Magnetic moments of NaAg3Cr2O6 (Pc)

The starting structure is that of Ag2BiO3 (Pc), with Bi replaced by Cr, and the Ag on one of its sites replaced by Na.

Method
VASP relaxed the atoms and the lattice in PBE+U, with PBE PAW potentials (O, Na_pv, Cr_pv, Ag), a 520 eV cutoff, Gaussian smearing of 0.05 eV, U = 3.7 eV on Cr d and 5×4×3 k-points along the computed cell's own vectors. r2SCAN was run once at that geometry, with no U, from the same starting spins. Its potential for Cr has the 3p shell in the core. The spins are collinear and spin–orbit coupling is left out, so no moment has an orbital part. An atom's moment is the part within a sphere round it, so the atoms' moments needn't add up to the cell's. In a test, such moments on V to Ni lay typically 0.2 to 0.4 μB from measured ordered moments. In a test, a search of spin orders like the one below ended with antiparallel spins for three in four known antiferromagnets, and with parallel ones for seven in eight ferromagnets.

Computing times, on virtual CPUs of a shared server
Method | k-points | Work | Runs | Total CPU time
PBE+U (VASP) | 5×4×3 | 1 cell of 24 atoms, relaxed | 7 | 7.6 h
r2SCAN (VASP) | 5×4×3 | 1 cell of 24 atoms, fixed geometry | 1 | 1.9 h
A total includes any relaxation, mostly from another method's geometry, and further runs for band edges, spin states, other properties or references, whose cells and meshes can differ.

The atoms moved far, or the cell changed much in shape, as it relaxed. So its bonds may not be those of the starting structure. In a metal, r2SCAN tends to overstate moments. The PBE+U formation energy is against the pure elements, each relaxed by the same method but with no U on Cr. It includes the fitted corrections of Wang et al. (2021) that the Materials Project uses: −0.687 eV for each O and −1.999 eV for each Cr. In a test on known compounds, such values lay typically 0.05 eV per atom from measured enthalpies, and over 0.18 in one case of ten. It doesn't show whether the crystal is stable against other compounds.

Results
Net spin moment of the 24-atom cell: PBE+U gives 8.02 μB, r2SCAN gives 8.00 μB
Formation energy: PBE+U gives −1.296 eV/atom
Volume: PBE+U gives 13.52 Å³ per atom

In PBE+U the state given has parallel spins, and no gap or one of under 0.1 eV. Its spins started with sizes of 4 μB on Cr. The crystal was first relaxed from a start with parallel spins, and two other patterns of signs were then tried at that geometry. The first state is the one given. The nearest other had antiparallel spins that cancel, and lay 36 meV per atom of Cr above it. An order that wasn't tried may lie lower. The relaxation kept the symmetry of the atoms and their starting spins. Any distortions of under 0.02 Å were then averaged out.

Structure
The crystal is monoclinic (Pc). Its 24-atom cell in fractional coordinates:
a, b, c = 5.394, 6.489, 10.411 Å; α, β, γ = 90°, 117.08°, 90°
O 0.8879 0.4294 0.2741
O 0.8376 0.2003 0.9893
O 0.7187 0.4323 0.485
O 0.5831 0.0805 0.1771
O 0.8879 0.5706 0.7741
O 0.3041 0.5083 0.0874
O 0.8376 0.7997 0.4893
O 0.2453 0.7634 0.4027
O 0.3041 0.4917 0.5874
O 0.2453 0.2366 0.9027
O 0.7187 0.5677 0.985
O 0.5831 0.9195 0.6771
Na 0.983 0.083 0.404
Na 0.983 0.917 0.904
Cr 0.597 0.3306 0.0716
Cr 0.597 0.6694 0.5716
Cr 0.9883 0.5844 0.4372
Cr 0.9883 0.4156 0.9372
Ag 0.3111 0.3796 0.2896
Ag 0.3513 0.0723 0.7627
Ag 0.6768 0.1709 0.5864
Ag 0.6768 0.8291 0.0864
Ag 0.3513 0.9277 0.2627
Ag 0.3111 0.6204 0.7896

Spin moments in μB, in the same order of atoms:
PBE+U: −0.16 −0.15 −0.10 −0.10 −0.16 −0.15 −0.15 −0.09 −0.15 −0.09 −0.10 −0.10 0.00 0.00 2.87 2.87 2.07 2.07 −0.10 −0.06 −0.07 −0.07 −0.06 −0.10
r2SCAN: −0.12 −0.11 −0.05 −0.05 −0.12 −0.10 −0.11 −0.06 −0.10 −0.06 −0.05 −0.05 0.00 0.00 2.68 2.68 1.80 1.80 −0.06 −0.03 −0.03 −0.03 −0.03 −0.06